Relaxed structures: TaSSe

The S and Se atoms of TaSSe were arranged in different patterns on the sites that they share. All patterns used one cell of 12 atoms with 8 of these sites, and the atoms and the lattice relaxed.

TaSSe (P63mc), relaxed in PBE+D3(BJ) (VASP):
{"group": "P6_3mc", "cell": {"a": 3.361, "c": 12.08}, "sites": [["S", "2b", "1/3", "2/3", 0.6186], ["Se", "2b", "1/3", "2/3", 0.8874], ["Ta", "2a", 0, 0, 0.2441]]}

TaSSe (P-3m1), P-3m1 order with 25% unlike pairs, relaxed in PBE+D3(BJ) (VASP):
{"group": "P-3m1", "cell": {"a": 3.362, "c": 24.257}, "sites": [["S", "2d", "1/3", "2/3", 0.0554], ["S", "2d", "1/3", "2/3", 0.6952], ["Se", "2d", "1/3", "2/3", 0.1893], ["Se", "2d", "1/3", "2/3", 0.5613], ["Ta", "2c", 0, 0, 0.118], ["Ta", "2c", 0, 0, 0.3674]]}

TaSSe (P-3m1), P-3m1 order with 10% unlike pairs, relaxed in PBE+D3(BJ) (VASP):
{"group": "P-3m1", "cell": {"a": 3.363, "c": 12.15}, "sites": [["S", "2d", "1/3", "2/3", 0.8893], ["Se", "2d", "1/3", "2/3", 0.6221], ["Ta", "2c", 0, 0, 0.2356]]}

TaSSe (P-6m2), relaxed in PBE+D3(BJ) (VASP):
{"group": "P-6m2", "cell": {"a": 3.362, "c": 24.234}, "sites": [["S", "2g", 0, 0, 0.0638], ["S", "2h", "1/3", "2/3", 0.1759], ["Se", "2g", 0, 0, 0.4296], ["Se", "2h", "1/3", "2/3", 0.3099], ["Ta", "1e", "2/3", "1/3", 0], ["Ta", "1f", "2/3", "1/3", 0.5], ["Ta", "2i", "2/3", "1/3", 0.2385]]}
